Relaxed structures: In4As3P

In In4As3P, every P atom was replaced by N or Sb. Each began in the structure of In4As3P, and the atoms and the lattice relaxed within its symmetry.

In4As3P (P-43m), relaxed in PBEsol (VASP):
{"group": "P-43m", "cell": {"a": 6.037}, "sites": [["As", "3c", 0, 0.5, 0.5], ["In", "4e", 0.2457, 0.2457, 0.7543], ["P", "1a", 0, 0, 0]]}
